Relaxed structures: Pd2AuHg

In Pd2AuHg, every Au atom was replaced by Sc or Sb. Each began in the structure of Pd2AuHg, and the atoms and the lattice relaxed within its symmetry.

Pd2AuHg (Fm-3m), relaxed in PBEsol (CP2K):
{"group": "Fm-3m", "cell": {"a": 6.419}, "sites": [["Au", "4b", 0, 0, 0.5], ["Hg", "4a", 0, 0, 0], ["Pd", "8c", 0.25, 0.25, 0.25]]}

Pd2ScHg (Fm-3m), unstable to distortion according to a learned potential, relaxed in r2SCAN (VASP):
{"group": "Fm-3m", "cell": {"a": 6.54}, "sites": [["Hg", "4a", 0, 0, 0], ["Pd", "8c", 0.25, 0.25, 0.25], ["Sc", "4b", 0, 0, 0.5]]}

Pd2ScHg (Fm-3m), unstable to distortion according to a learned potential, relaxed in PBEsol (CP2K):
{"group": "Fm-3m", "cell": {"a": 6.491}, "sites": [["Hg", "4a", 0, 0, 0], ["Pd", "8c", 0.25, 0.25, 0.25], ["Sc", "4b", 0, 0, 0.5]]}

Pd2SbHg (Fm-3m), relaxed in r2SCAN (VASP):
{"group": "Fm-3m", "cell": {"a": 6.64}, "sites": [["Hg", "4a", 0, 0, 0], ["Pd", "8c", 0.25, 0.25, 0.25], ["Sb", "4b", 0, 0, 0.5]]}

Pd2SbHg (Fm-3m), relaxed in PBEsol (CP2K):
{"group": "Fm-3m", "cell": {"a": 6.632}, "sites": [["Hg", "4a", 0, 0, 0], ["Pd", "8c", 0.25, 0.25, 0.25], ["Sb", "4b", 0, 0, 0.5]]}

Pd2ScHg (Fm-3m), held on the lattice of Pd2AuHg, relaxed in LDA (VASP):
{"group": "Fm-3m", "cell": {"a": 6.353}, "sites": [["Hg", "4a", 0, 0, 0], ["Pd", "8c", 0.25, 0.25, 0.25], ["Sc", "4b", 0, 0, 0.5]]}

Pd2ScHg (Fm-3m), held on the lattice of Pd2AuHg, relaxed in r2SCAN (VASP):
{"group": "Fm-3m", "cell": {"a": 6.476}, "sites": [["Hg", "4a", 0, 0, 0], ["Pd", "8c", 0.25, 0.25, 0.25], ["Sc", "4b", 0, 0, 0.5]]}

Pd2ScHg (Fm-3m), held on the lattice of Pd2AuHg, relaxed in PBEsol (CP2K):
{"group": "Fm-3m", "cell": {"a": 6.418}, "sites": [["Hg", "4a", 0, 0, 0], ["Pd", "8c", 0.25, 0.25, 0.25], ["Sc", "4b", 0, 0, 0.5]]}
